Relaxed structures: SnSe

In SnSe, one Sn atom in 16 was replaced by Al, Ge or Cd. All runs used one cell of 32 atoms, in which the atoms and the lattice relaxed.

Ge substituting for Sn in SnSe (Fm-3m), 1 in 16, relaxed in PBEsol (Quantum ESPRESSO):
{"group": "R3m", "cell": {"a": 16.777, "c": 10.285}, "sites": [["Ge", "3a", 0, 0, 0.0184], ["Se", "3a", 0, 0, 0.4964], ["Se", "9b", 0.079, 0.1581, 0.1573], ["Se", "9b", 0.1667, 0.0833, 0.831], ["Se", "9b", 0.1667, 0.3333, 0.83], ["Se", "18c", 0.0013, 0.251, 0.4967], ["Sn", "9b", 0.0832, 0.1665, 0.6696], ["Sn", "9b", 0.1663, 0.0832, 0.3352], ["Sn", "9b", 0.1674, 0.3349, 0.3405], ["Sn", "18c", 0.0846, 0.4172, 0.6679]]}

Cd substituting for Sn in SnSe (Fm-3m), 1 in 16, relaxed in PBEsol (Quantum ESPRESSO):
{"group": "Im-3m", "cell": {"a": 11.862}, "sites": [["Cd", "2a", 0, 0, 0], ["Se", "8c", 0.25, 0.25, 0.25], ["Se", "12d", 0, 0.25, 0.5], ["Se", "12e", 0, 0, 0.2436], ["Sn", "6b", 0, 0, 0.5], ["Sn", "24h", 0, 0.2492, 0.2492]]}
